Computed properties of ZrVH3 (Cmcm)

The starting structure is that of ZrCoH3 (Cmcm), with Co replaced by V.

Method
GPAW relaxed the cell in PBE, with GPAW's PBE PAW data sets, plane waves to 550 eV, Gaussian smearing of 0.1 eV. A copy was also relaxed with the machine-learned potential MACE-MPA-0.

Computing times, on virtual CPUs of a shared server
Method | k-points | One run
PBE (GPAW) | 10×10×7 | 3.1 min on 8 CPUs
MACE-MPA-0 | n/a | under 1 s on 1 CPU
One run is the wall time to compute the 10-atom cell from scratch, at fixed geometry with those k-points, plus any analysis of its bands, orbitals and charges, which differs between methods.

A machine-learned potential finds that this structure, once disturbed, distorts and gains at least 29 meV per atom. The density of states is a broadened average over interpolated bands, and can be 20% or more from the value at the Fermi level itself. The spins were started parallel, and another order may lie lower.

Structure
data_ZrVH3
_symmetry_space_group_name_H-M 'Cmcm'
_symmetry_Int_Tables_number 63
_cell_length_a 3.552
_cell_length_b 11.083
_cell_length_c 4.496
_cell_angle_alpha 90
_cell_angle_beta 90
_cell_angle_gamma 90
loop_
_atom_site_label
_atom_site_fract_x
_atom_site_fract_y
_atom_site_fract_z
H1 0 0.6097 0.25
H2 0 0.1914 0.5061
V1 0 0.0701 0.25
Zr1 0 0.3609 0.25

Stability
At 0 K, MACE-MPA-0 finds no imaginary vibration in a supercell of 80 atoms.

Properties
Formation energy (eV/atom): PBE gives −0.251, MACE-MPA-0 gives −0.338
Spin moment per atom (μB): PBE gives 0.12
Volume per atom (Å³): PBE gives 8.85, MACE-MPA-0 gives 8.85
Bulk modulus (GPa): MACE-MPA-0 gives 141
Density of states at E_F (states/eV per atom): PBE gives 0.52

It has no band gap in PBE, and the states at the Fermi level are mainly V d.